Relaxed structures: Zr5Mo

Films of Zr5Mo with (101) faces were cut to different thicknesses. Each has the bulk's composition, and bare surfaces. The in-plane lattice was held at the bulk's, and all atoms relaxed.

The (101) surface of Zr5Mo (P4/mmm), 6.4 Å film, relaxed in r2SCAN:
12
Lattice="12.1323 0 0 0 3.3491 0 0 0 18.4737" pbc="T T F"
Zr 1.236 1.675 6.539
Zr 7.272 0 6.909
Zr 10.827 0 7.631
Mo 5.46 1.675 7.791
Zr 3.259 0 8.429
Zr 8.636 1.675 9.116
Zr 0.679 1.675 9.357
Zr 6.056 0 10.045
Mo 3.856 1.675 10.683
Zr 10.621 0 10.842
Zr 2.044 0 11.565
Zr 8.079 1.675 11.935

The (101) surface of Zr5Mo (P4/mmm), 6.4 Å film, relaxed in PBEsol:
12
Lattice="11.9301 0 0 0 3.3043 0 0 0 18.4737" pbc="T T F"
Zr 1.244 1.652 6.59
Zr 7.164 0 6.91
Zr 10.67 0 7.651
Mo 5.354 1.652 7.802
Zr 3.181 0 8.444
Zr 8.493 1.652 9.084
Zr 0.667 1.652 9.39
Zr 5.979 0 10.03
Mo 3.806 1.652 10.672
Zr 10.42 0 10.823
Zr 1.996 0 11.564
Zr 7.916 1.652 11.883

The (101) surface of Zr5Mo (P4/mmm), 9.5 Å film, relaxed in r2SCAN:
18
Lattice="12.1323 0 0 0 3.3491 0 0 0 21.6515" pbc="T T F"
Zr 7.034 0 6.722
Zr 1.387 1.675 6.657
Zr 10.998 0 7.631
Mo 5.24 1.675 7.694
Zr 3.17 0 8.565
Zr 8.523 1.675 8.82
Zr 0.576 1.675 9.597
Zr 6.153 0 9.863
Zr 10.254 0 10.826
Mo 4.188 1.675 10.826
Zr 2.223 0 11.788
Zr 7.801 1.675 12.054
Zr 11.986 1.675 12.831
Zr 5.207 0 13.087
Zr 9.51 0 14.021
Mo 3.136 1.675 13.958
Zr 1.343 0 14.93
Zr 6.989 1.675 14.995

The (101) surface of Zr5Mo (P4/mmm), 9.5 Å film, relaxed in PBEsol:
18
Lattice="11.9301 0 0 0 3.3043 0 0 0 21.6515" pbc="T T F"
Zr 6.945 0 6.746
Zr 1.398 1.652 6.718
Zr 10.851 0 7.658
Mo 5.182 1.652 7.766
Zr 3.112 0 8.601
Zr 8.418 1.652 8.805
Zr 0.567 1.652 9.623
Zr 6.099 0 9.874
Zr 10.083 0 10.826
Mo 4.118 1.652 10.826
Zr 2.138 0 11.777
Zr 7.67 1.652 12.028
Zr 11.749 1.652 12.847
Zr 5.125 0 13.051
Mo 3.054 1.652 13.886
Zr 9.316 0 13.993
Zr 1.292 0 14.905
Zr 6.839 1.652 14.934

The (101) surface of Zr5Mo (P4/mmm), 12.7 Å film, relaxed in r2SCAN:
24
Lattice="12.1323 0 0 0 3.3491 0 0 0 24.8294" pbc="T T F"
Zr 6.954 0 6.445
Zr 3.383 1.675 6.368
Zr 0.798 0 7.051
Mo 5.503 1.675 7.907
Zr 9.095 1.675 8.088
Zr 3.387 0 8.968
Zr 0.42 1.675 9.522
Zr 6.761 0 9.769
Zr 9.955 0 10.507
Mo 4.485 1.675 10.964
Zr 2.12 0 11.947
Zr 7.969 1.675 12.24
Zr 11.601 1.675 12.589
Zr 5.317 0 12.882
Mo 2.952 1.675 13.865
Zr 9.614 0 14.323
Zr 0.676 0 15.06
Zr 7.018 1.675 15.307
Zr 4.051 0 15.861
Zr 10.475 1.675 16.741
Mo 1.934 1.675 16.923
Zr 6.639 0 17.778
Zr 0.483 0 18.384
Zr 4.055 1.675 18.461

The (101) surface of Zr5Mo (P4/mmm), 12.7 Å film, relaxed in PBEsol:
24
Lattice="11.9301 0 0 0 3.3043 0 0 0 24.8294" pbc="T T F"
Zr 3.241 1.652 6.442
Zr 6.839 0 6.501
Zr 0.672 0 7.174
Mo 5.393 1.652 7.953
Zr 8.916 1.652 8.157
Zr 3.293 0 9.001
Zr 0.445 1.652 9.62
Zr 6.648 0 9.797
Zr 9.835 0 10.535
Mo 4.406 1.652 10.974
Zr 2.063 0 11.952
Zr 7.832 1.652 12.192
Zr 11.412 1.652 12.637
Zr 5.25 0 12.877
Mo 2.908 1.652 13.856
Zr 9.409 0 14.294
Zr 0.666 0 15.032
Zr 6.868 1.652 15.209
Zr 4.02 0 15.828
Zr 10.327 1.652 16.672
Mo 1.92 1.652 16.877
Zr 6.641 0 17.656
Zr 0.475 0 18.328
Zr 4.073 1.652 18.387
